Relaxed structures: Co3Si

Films of Co3Si with (100) faces were cut to different thicknesses. Each has the bulk's composition, and bare surfaces. The in-plane lattice was held at the bulk's, and all atoms relaxed.

The (100) surface of Co3Si (I4/mmm), 3.5 Å film, spin-polarized, relaxed in PBEsol:
8
Lattice="3.5254 0 0 0 6.6117 0 0 0 14.7627" pbc="T T F"
Co 1.763 3.306 6.423
Co 0 1.549 6.534
Co 0 5.063 6.534
Si 1.763 0 6.646
Si 0 3.306 8.116
Co 1.763 1.757 8.229
Co 1.763 4.855 8.229
Co 0 0 8.34

The (100) surface of Co3Si (I4/mmm), 5.3 Å film, spin-polarized, relaxed in PBEsol:
12
Lattice="3.5254 0 0 0 6.6117 0 0 0 16.5253" pbc="T T F"
Co 0 1.622 6.526
Co 1.763 3.306 6.47
Co 0 4.99 6.526
Si 1.763 0 6.611
Co 0 0 8.263
Co 1.763 1.733 8.263
Si 0 3.306 8.263
Co 1.763 4.879 8.263
Si 1.763 0 9.915
Co 0 1.622 9.999
Co 0 4.99 9.999
Co 1.763 3.306 10.056

The (100) surface of Co3Si (I4/mmm), 7.1 Å film, spin-polarized, relaxed in PBEsol:
16
Lattice="3.5254 0 0 0 6.6117 0 0 0 18.288" pbc="T T F"
Co 0 1.652 6.51
Co 1.763 3.306 6.484
Co 0 4.959 6.51
Si 1.763 0 6.59
Co 0 0 8.237
Co 1.763 1.708 8.252
Si 0 3.306 8.293
Co 1.763 4.904 8.252
Si 1.763 0 9.995
Co 0 1.598 10.036
Co 0 5.014 10.036
Co 1.763 3.306 10.051
Si 0 3.306 11.698
Co 0 0 11.804
Co 1.763 1.653 11.778
Co 1.763 4.958 11.778
